Relaxed structures: Al3GaP2As2

A uniaxial stress strained Al3GaP2As2 along [100]. Positive strain is tensile. Indices refer to the conventional cell of the ordered crystal (Amm2). On the tetragonal axes of the simpler crystal in which Ga and Al aren't told apart, [100] is of the type <100>. The atoms and the rest of the lattice relaxed, so that the only stress is the imposed one.

Al3GaP2As2 (Amm2), relaxed in r2SCAN+D3(BJ) (our DFT code):
{"group": "Amm2", "cell": {"a": 3.925, "b": 7.846, "c": 11.092}, "sites": [["Al", "2b", 0.5, 0, 0.1204], ["Al", "4d", 0, 0.2498, 0.8791], ["As", "4e", 0.5, 0.2493, 0.2501], ["Ga", "2b", 0.5, 0, 0.6212], ["P", "2a", 0, 0, 0.4999], ["P", "2a", 0, 0, 0.9999]]}

Al3GaP2As2 (Amm2), relaxed in r2SCAN-L (VASP):
{"group": "Amm2", "cell": {"a": 3.935, "b": 7.867, "c": 11.124}, "sites": [["Al", "2b", 0.5, 0, 0.1205], ["Al", "4d", 0, 0.2493, 0.8796], ["As", "4e", 0.5, 0.2492, 0.2504], ["Ga", "2b", 0.5, 0, 0.6202], ["P", "2a", 0, 0, 0.0003], ["P", "2a", 0, 0, 0.4989]]}

Al3GaP2As2 (Amm2), -1.6% uniaxial strain along [100], relaxed in r2SCAN (our DFT code):
{"group": "Amm2", "cell": {"a": 3.879, "b": 7.883, "c": 11.222}, "sites": [["Al", "2b", 0.5, 0, 0.1211], ["Al", "4d", 0, 0.2499, 0.8797], ["As", "4e", 0.5, 0.2493, 0.2495], ["Ga", "2b", 0.5, 0, 0.6218], ["P", "2a", 0, 0, 0.4995], ["P", "2a", 0, 0, 0.9993]]}

Al3GaP2As2 (Amm2), -1.6% uniaxial strain along [100], relaxed in PBEsol (our DFT code):
{"group": "Amm2", "cell": {"a": 3.875, "b": 7.875, "c": 11.208}, "sites": [["Al", "2b", 0.5, 0, 0.1209], ["Al", "4d", 0, 0.25, 0.3799], ["As", "4e", 0.5, 0.2495, 0.2494], ["Ga", "2b", 0.5, 0, 0.6217], ["P", "2a", 0, 0, 0.4998], ["P", "2a", 0, 0, 0.9991]]}

Al3GaP2As2 (Amm2), -1.6% uniaxial strain along [100], relaxed in r2SCAN+D3(BJ) (our DFT code):
{"group": "Amm2", "cell": {"a": 3.862, "b": 7.849, "c": 11.174}, "sites": [["Al", "2b", 0.5, 0, 0.1211], ["Al", "4d", 0, 0.2499, 0.8797], ["As", "4e", 0.5, 0.2493, 0.2495], ["Ga", "2b", 0.5, 0, 0.6218], ["P", "2a", 0, 0, 0.4995], ["P", "2a", 0, 0, 0.9992]]}

Al3GaP2As2 (Amm2), -1.6% uniaxial strain along [100], relaxed in r2SCAN-L (VASP):
{"group": "Amm2", "cell": {"a": 3.872, "b": 7.871, "c": 11.211}, "sites": [["Al", "2b", 0.5, 0, 0.1208], ["Al", "4d", 0, 0.2496, 0.8802], ["As", "4e", 0.5, 0.2489, 0.2497], ["Ga", "2b", 0.5, 0, 0.6212], ["P", "2a", 0, 0, 0.4987], ["P", "2a", 0, 0, 0.9994]]}

Al3GaP2As2 (Amm2), -0.8% uniaxial strain along [100], relaxed in r2SCAN (our DFT code):
{"group": "Amm2", "cell": {"a": 3.911, "b": 7.882, "c": 11.182}, "sites": [["Al", "2b", 0.5, 0, 0.1208], ["Al", "4d", 0, 0.2498, 0.8794], ["As", "4e", 0.5, 0.2493, 0.2498], ["Ga", "2b", 0.5, 0, 0.6215], ["P", "2a", 0, 0, 0.4997], ["P", "2a", 0, 0, 0.9996]]}

Al3GaP2As2 (Amm2), -0.8% uniaxial strain along [100], relaxed in PBEsol (our DFT code):
{"group": "Amm2", "cell": {"a": 3.906, "b": 7.873, "c": 11.167}, "sites": [["Al", "2b", 0.5, 0, 0.1205], ["Al", "4d", 0, 0.25, 0.3796], ["As", "4e", 0.5, 0.2495, 0.2497], ["Ga", "2b", 0.5, 0, 0.6214], ["P", "2a", 0, 0, 0.5], ["P", "2a", 0, 0, 0.9995]]}

Al3GaP2As2 (Amm2), -0.8% uniaxial strain along [100], relaxed in r2SCAN+D3(BJ) (our DFT code):
{"group": "Amm2", "cell": {"a": 3.894, "b": 7.847, "c": 11.133}, "sites": [["Al", "2b", 0.5, 0, 0.1208], ["Al", "4d", 0, 0.2498, 0.8794], ["As", "4e", 0.5, 0.2493, 0.2498], ["Ga", "2b", 0.5, 0, 0.6215], ["P", "2a", 0, 0, 0.4997], ["P", "2a", 0, 0, 0.9996]]}

Al3GaP2As2 (Amm2), -0.8% uniaxial strain along [100], relaxed in r2SCAN-L (VASP):
{"group": "Amm2", "cell": {"a": 3.903, "b": 7.869, "c": 11.169}, "sites": [["Al", "2b", 0.5, 0, 0.1207], ["Al", "4d", 0, 0.2494, 0.8799], ["As", "4e", 0.5, 0.2491, 0.2501], ["Ga", "2b", 0.5, 0, 0.6207], ["P", "2a", 0, 0, 0.4988], ["P", "2a", 0, 0, 0.9999]]}

Al3GaP2As2 (Amm2), +0.8% uniaxial strain along [100], relaxed in r2SCAN (our DFT code):
{"group": "Amm2", "cell": {"a": 3.974, "b": 7.88, "c": 11.1}, "sites": [["Al", "2b", 0.5, 0, 0.1201], ["Al", "4d", 0, 0.2498, 0.8788], ["As", "4e", 0.5, 0.2493, 0.2505], ["Ga", "2b", 0.5, 0, 0.621], ["P", "2a", 0, 0, 0.0001], ["P", "2a", 0, 0, 0.5001]]}

Al3GaP2As2 (Amm2), +0.8% uniaxial strain along [100], relaxed in PBEsol (our DFT code):
{"group": "Amm2", "cell": {"a": 3.969, "b": 7.87, "c": 11.081}, "sites": [["Al", "2b", 0.5, 0, 0.1199], ["Al", "4d", 0, 0.25, 0.879], ["As", "4e", 0.5, 0.2494, 0.2504], ["Ga", "2b", 0.5, 0, 0.6208], ["P", "2a", 0, 0, 0.0001], ["P", "2a", 0, 0, 0.5004]]}

Al3GaP2As2 (Amm2), +0.8% uniaxial strain along [100], relaxed in r2SCAN+D3(BJ) (our DFT code):
{"group": "Amm2", "cell": {"a": 3.957, "b": 7.846, "c": 11.05}, "sites": [["Al", "2b", 0.5, 0, 0.1201], ["Al", "4d", 0, 0.2498, 0.8789], ["As", "4e", 0.5, 0.2493, 0.2505], ["Ga", "2b", 0.5, 0, 0.6209], ["P", "2a", 0, 0, 0.0002], ["P", "2a", 0, 0, 0.5001]]}

Al3GaP2As2 (Amm2), +0.8% uniaxial strain along [100], relaxed in r2SCAN-L (VASP):
{"group": "Amm2", "cell": {"a": 3.966, "b": 7.866, "c": 11.082}, "sites": [["Al", "2b", 0.5, 0, 0.1201], ["Al", "4d", 0, 0.2493, 0.8793], ["As", "4e", 0.5, 0.2492, 0.2507], ["Ga", "2b", 0.5, 0, 0.6201], ["P", "2a", 0, 0, 0.0006], ["P", "2a", 0, 0, 0.4991]]}

Al3GaP2As2 (Amm2), +1.6% uniaxial strain along [100], relaxed in r2SCAN (our DFT code):
{"group": "Amm2", "cell": {"a": 4.005, "b": 7.879, "c": 11.058}, "sites": [["Al", "2b", 0.5, 0, 0.1198], ["Al", "4d", 0, 0.2498, 0.8786], ["As", "4e", 0.5, 0.2493, 0.2508], ["Ga", "2b", 0.5, 0, 0.6207], ["P", "2a", 0, 0, 0.0004], ["P", "2a", 0, 0, 0.5003]]}

Al3GaP2As2 (Amm2), +1.6% uniaxial strain along [100], relaxed in PBEsol (our DFT code):
{"group": "Amm2", "cell": {"a": 4.001, "b": 7.869, "c": 11.037}, "sites": [["Al", "2b", 0.5, 0, 0.1195], ["Al", "4d", 0, 0.25, 0.8787], ["As", "4e", 0.5, 0.2494, 0.2507], ["Ga", "2b", 0.5, 0, 0.6205], ["P", "2a", 0, 0, 0.0004], ["P", "2a", 0, 0, 0.5006]]}

Al3GaP2As2 (Amm2), +1.6% uniaxial strain along [100], relaxed in r2SCAN+D3(BJ) (our DFT code):
{"group": "Amm2", "cell": {"a": 3.988, "b": 7.845, "c": 11.007}, "sites": [["Al", "2b", 0.5, 0, 0.1198], ["Al", "4d", 0, 0.2498, 0.8786], ["As", "4e", 0.5, 0.2493, 0.2508], ["Ga", "2b", 0.5, 0, 0.6207], ["P", "2a", 0, 0, 0.0005], ["P", "2a", 0, 0, 0.5003]]}

Al3GaP2As2 (Amm2), +1.6% uniaxial strain along [100], relaxed in r2SCAN-L (VASP):
{"group": "Amm2", "cell": {"a": 3.997, "b": 7.864, "c": 11.039}, "sites": [["Al", "2b", 0.5, 0, 0.1197], ["Al", "4d", 0, 0.2494, 0.879], ["As", "4e", 0.5, 0.249, 0.2511], ["Ga", "2b", 0.5, 0, 0.62], ["P", "2a", 0, 0, 0.0007], ["P", "2a", 0, 0, 0.4994]]}

Al3GaP2As2 (Amm2), +1.6% uniaxial strain along [100], other dimensions held, relaxed in r2SCAN (our DFT code):
{"group": "Amm2", "cell": {"a": 4.005, "b": 7.881, "c": 11.141}, "sites": [["Al", "2b", 0.5, 0, 0.1199], ["Al", "4d", 0, 0.2498, 0.8786], ["As", "4e", 0.5, 0.2492, 0.2508], ["Ga", "2b", 0.5, 0, 0.6208], ["P", "2a", 0, 0, 0.0004], ["P", "2a", 0, 0, 0.5003]]}

Al3GaP2As2 (Amm2), +1.6% uniaxial strain along [100], other dimensions held, relaxed in PBEsol (our DFT code):
{"group": "Amm2", "cell": {"a": 4.001, "b": 7.871, "c": 11.124}, "sites": [["Al", "2b", 0.5, 0, 0.1196], ["Al", "4d", 0, 0.25, 0.8787], ["As", "4e", 0.5, 0.2494, 0.2507], ["Ga", "2b", 0.5, 0, 0.6206], ["P", "2a", 0, 0, 0.0004], ["P", "2a", 0, 0, 0.5006]]}

Al3GaP2As2 (Amm2), +1.6% uniaxial strain along [100], other dimensions held, relaxed in r2SCAN+D3(BJ) (our DFT code):
{"group": "Amm2", "cell": {"a": 3.988, "b": 7.846, "c": 11.092}, "sites": [["Al", "2b", 0.5, 0, 0.1199], ["Al", "4d", 0, 0.2498, 0.8786], ["As", "4e", 0.5, 0.2493, 0.2508], ["Ga", "2b", 0.5, 0, 0.6207], ["P", "2a", 0, 0, 0.0004], ["P", "2a", 0, 0, 0.5003]]}

Al3GaP2As2 (Amm2), +1.6% uniaxial strain along [100], other dimensions held, relaxed in r2SCAN-L (VASP):
{"group": "Amm2", "cell": {"a": 3.997, "b": 7.866, "c": 11.124}, "sites": [["Al", "2b", 0.5, 0, 0.1199], ["Al", "4d", 0, 0.2492, 0.879], ["As", "4e", 0.5, 0.2491, 0.251], ["Ga", "2b", 0.5, 0, 0.6199], ["P", "2a", 0, 0, 0.0008], ["P", "2a", 0, 0, 0.4993]]}
